Tetragonal HfFe4Ge2 from first principles

The starting structure is a calculated one, made by putting other elements into a structure from the Materials Project or the Crystallography Open Database and relaxing it with the learned potential PET-OMat.

r2SCAN: meta-GGA DFT (our DFT code), gave the structure
HSE06: hybrid DFT (our DFT code), at the r2SCAN geometry
PBEsol: plane-wave DFT (our DFT code), relaxed for itself

Computing times, on virtual CPUs of a shared Intel Xeon server
Method | k-points | One run
r2SCAN (our DFT code) | 4×4×8 | 96 s on 4 CPUs
r2SCAN (VASP) | 4×4×8 | not given
PBEsol (our DFT code) | 4×4×8 | 89 s on 2 CPUs
r2SCAN+rVV10 (our DFT code) | 4×4×8 | 1.8 min on 2 CPUs
HSE06 (our DFT code) | 4×4×8 | 1.9 min on 16 CPUs
HSE12s (our DFT code) | 4×4×8 | 1.8 min on 16 CPUs
PBEsol+DMFT (w2dynamics) | 10×6×6 | not given
One run is the wall time to compute the 14-atom cell from scratch, at fixed geometry with those k-points, plus any analysis of its bands, orbitals and charges, which differs between methods. DMFT's k-points and times are for primitive cells, which can have fewer atoms, and one run covers its bands and all the iterations of its loop.

r2SCAN tends to overstate a metal's moments. HSE06 tends to make a metal's bands too wide and its moments too large, so a GGA is often nearer to measurement. Bulk HfFe4Ge2 was computed with parallel spins. At its relaxed geometry under PBEsol, the lower of two antiparallel starts ends within 15 meV per magnetic atom, so the true order is left open. That test may not hold for r2SCAN, which finds much larger moments.

The crystal is tetragonal, P42/mnm (No. 136), with a = 7.003 Å, c = 3.989 Å. Its sites are Fe 8i (0.137, 0.606, 0); Ge 4f (0.290, 0.290, 0); Hf 2a (0, 0, 0).

Formation energy (eV/atom): r2SCAN gives −0.185, PBEsol gives −0.334
Spin moment per atom (μB): r2SCAN gives 1.38, HSE06 gives 1.58, PBEsol gives 0.52
Volume per atom (Å³): r2SCAN gives 13.97, PBEsol gives 12.81
Bulk modulus (GPa): PBEsol gives 204

It has no band gap in r2SCAN, and the states at the Fermi level are mainly Fe d. It has none in HSE06 or HSE12s either. The machine-learned potential SevenNet-l3i5 disagrees on the bulk modulus, giving 148 GPa. Dynamical mean-field theory (PBEsol+DMFT in w2dynamics; U = 6.6 eV and J = 0.82 eV on Fe d) describes the paramagnet at 600 K. Such results depend on U and J. The paramagnet is a metal whose quasiparticles are damped, so its mass enhancement is rough. It has a mass enhancement of 2.9 and unscreened d moments of up to 1.2 μB.

At 0 K, PBEsol finds no imaginary vibration at the zone centre, though the machine-learned potential SevenNet-l3i5 finds a vibration that is very soft or unstable.